Relaxed structures: PdCo5

Biaxial strain was applied to PdCo5 in the (11-20) plane. Positive strain is tensile. The atoms and the rest of the lattice relaxed, so that the only stress is the imposed one.

PdCo5 (P-6m2), -2.4% biaxial strain in the (11-20) plane, spin-polarized, relaxed in PBE (VASP):
{"group": "Amm2", "cell": {"a": 12.006, "b": 2.632, "c": 4.345}, "sites": [["Co", "2a", 0, 0, 0.3241], ["Co", "4c", 0.1615, 0, 0.674], ["Co", "4c", 0.3196, 0, 0.3291], ["Pd", "2b", 0.5, 0, 0.6697]]}

PdCo5 (P-6m2), -1.2% biaxial strain in the (11-20) plane, spin-polarized, relaxed in PBE (VASP):
{"group": "Amm2", "cell": {"a": 12.154, "b": 2.598, "c": 4.398}, "sites": [["Co", "2a", 0, 0, 0.3291], ["Co", "4c", 0.1615, 0, 0.6701], ["Co", "4c", 0.3195, 0, 0.3314], ["Pd", "2b", 0.5, 0, 0.6678]]}

PdCo5 (P-6m2), +1.2% biaxial strain in the (11-20) plane, spin-polarized, relaxed in PBE (VASP):
{"group": "Amm2", "cell": {"a": 12.449, "b": 2.546, "c": 4.505}, "sites": [["Co", "2a", 0, 0, 0.6627], ["Co", "4c", 0.1614, 0, 0.3366], ["Co", "4c", 0.319, 0, 0.665], ["Pd", "2b", 0.5, 0, 0.3341]]}

PdCo5 (P-6m2), +2.4% biaxial strain in the (11-20) plane, spin-polarized, relaxed in PBE (VASP):
{"group": "Amm2", "cell": {"a": 12.597, "b": 2.526, "c": 4.559}, "sites": [["Co", "2a", 0, 0, 0.66], ["Co", "4c", 0.1614, 0, 0.339], ["Co", "4c", 0.3187, 0, 0.6637], ["Pd", "2b", 0.5, 0, 0.3346]]}

PdCo5 (P-6m2), +2.4% biaxial strain in the (11-20) plane, other dimensions held, spin-polarized, relaxed in PBE (VASP):
{"group": "Amm2", "cell": {"a": 12.597, "b": 2.57, "c": 4.559}, "sites": [["Co", "2a", 0, 0, 0.6622], ["Co", "4c", 0.1615, 0, 0.337], ["Co", "4c", 0.3187, 0, 0.6649], ["Pd", "2b", 0.5, 0, 0.3341]]}
